Relaxed structures: ZrHf2NbN4

A uniaxial stress strained ZrHf2NbN4 along [010]. Positive strain is tensile. Indices refer to the conventional cell of the ordered crystal (Cmmm). On the tetragonal axes of the simpler crystal in which Zr and Nb aren't told apart, [010] is of the type <001>. The atoms and the rest of the lattice relaxed, so that the only stress is the imposed one.

ZrHf2NbN4 (Cmmm), -2.4% uniaxial strain along [010], relaxed in PBEsol (Quantum ESPRESSO):
{"group": "Cmmm", "cell": {"a": 6.36, "b": 8.751, "c": 3.177}, "sites": [["Hf", "4f", 0.25, 0.25, 0.5], ["N", "4h", 0.2477, 0.5, 0.5], ["N", "4i", 0, 0.2508, 0], ["Nb", "2b", 0, 0.5, 0], ["Zr", "2a", 0, 0, 0]]}

ZrHf2NbN4 (Cmmm), -1.2% uniaxial strain along [010], relaxed in PBEsol (Quantum ESPRESSO):
{"group": "Cmmm", "cell": {"a": 6.346, "b": 8.859, "c": 3.172}, "sites": [["Hf", "4f", 0.25, 0.25, 0.5], ["N", "4h", 0.2478, 0.5, 0.5], ["N", "4i", 0, 0.2506, 0], ["Nb", "2b", 0, 0.5, 0], ["Zr", "2a", 0, 0, 0]]}

ZrHf2NbN4 (Cmmm), +1.2% uniaxial strain along [010], relaxed in PBEsol (Quantum ESPRESSO):
{"group": "Cmmm", "cell": {"a": 6.32, "b": 9.074, "c": 3.162}, "sites": [["Hf", "4f", 0.25, 0.25, 0.5], ["N", "4h", 0.248, 0.5, 0.5], ["N", "4i", 0, 0.2503, 0], ["Nb", "2b", 0, 0.5, 0], ["Zr", "2a", 0, 0, 0]]}

ZrHf2NbN4 (Cmmm), +2.4% uniaxial strain along [010], relaxed in PBEsol (Quantum ESPRESSO):
{"group": "Cmmm", "cell": {"a": 6.308, "b": 9.181, "c": 3.157}, "sites": [["Hf", "4f", 0.25, 0.25, 0.5], ["N", "4h", 0.2481, 0.5, 0.5], ["N", "4i", 0, 0.2502, 0], ["Nb", "2b", 0, 0.5, 0], ["Zr", "2a", 0, 0, 0]]}

ZrHf2NbN4 (Cmmm), +2.4% uniaxial strain along [010], other dimensions held, relaxed in PBEsol (Quantum ESPRESSO):
{"group": "Cmmm", "cell": {"a": 6.333, "b": 9.181, "c": 3.167}, "sites": [["Hf", "4f", 0.25, 0.25, 0.5], ["N", "4h", 0.2482, 0.5, 0.5], ["N", "4i", 0, 0.2502, 0], ["Nb", "2b", 0, 0.5, 0], ["Zr", "2a", 0, 0, 0]]}
